Na4CuPdF8 (P-1)

Na4CuPdF8 was modelled from Na2CuF4 (P21/c) by replacing 50% of the Cu by Pd in an ordered pattern.

Structure relaxed by r2SCAN in our DFT code. Also run on that structure: the hybrid HSE06 (VASP). Relaxed separately: PBEsol (our DFT code).

Computing times, on virtual CPUs of a shared Intel Xeon (Granite Rapids) server
Method | k-points | One run
r2SCAN (our DFT code) | 8×3×5 | 2.1 min on 6 CPUs
PBEsol (our DFT code) | 8×3×5 | 2.4 min on 4 CPUs
HSE06 (VASP) | 4×2×3 | not given
One run is the wall time to compute the 14-atom cell from scratch, at fixed geometry with those k-points, plus any analysis of its bands, orbitals and charges, which differs between methods.

Bulk Na4CuPdF8 was computed with parallel spins. At its relaxed geometry under PBEsol, the lower of two antiparallel starts ends within 15 meV per magnetic atom, so the true order is left open.

Property | r2SCAN | HSE06 | PBEsol
Band gap (eV) | 1.17 | 3.44 | 0.38
Formation energy (eV/atom) | −2.404 | n/a | −2.139
Spin moment per atom (μB) | 0.07 | 0.07 | 0.07
Volume per atom (Å³) | 12.52 | n/a | 12.80

In r2SCAN the valence edge is mainly Pd d; the conduction edge is mainly Cu d and F p. In VASP, PBEsol gives a band gap of 0.26 eV (while in our DFT code it gives 0.38 eV). mBJ in the program VASP has no result, as it failed a test of convergence.

At 0 K, r2SCAN finds no imaginary vibration at the zone centre.

data_Na4CuPdF8
_symmetry_space_group_name_H-M 'P-1'
_symmetry_Int_Tables_number 2
_cell_length_a 3.289
_cell_length_b 5.743
_cell_length_c 9.311
_cell_angle_alpha 87.5
_cell_angle_beta 87.58
_cell_angle_gamma 87.13
loop_
_atom_site_label
_atom_site_fract_x
_atom_site_fract_y
_atom_site_fract_z
F1 0.0308 0.3877 0.3113
F2 0.0499 0.8952 0.2051
F3 0.6878 0.2881 0.0492
F4 0.4167 0.2639 0.5496
Na1 0.547 0.5977 0.1828
Na2 0.5356 0.0978 0.3231
Pd1 0 0 0
Cu1 0 0.5 0.5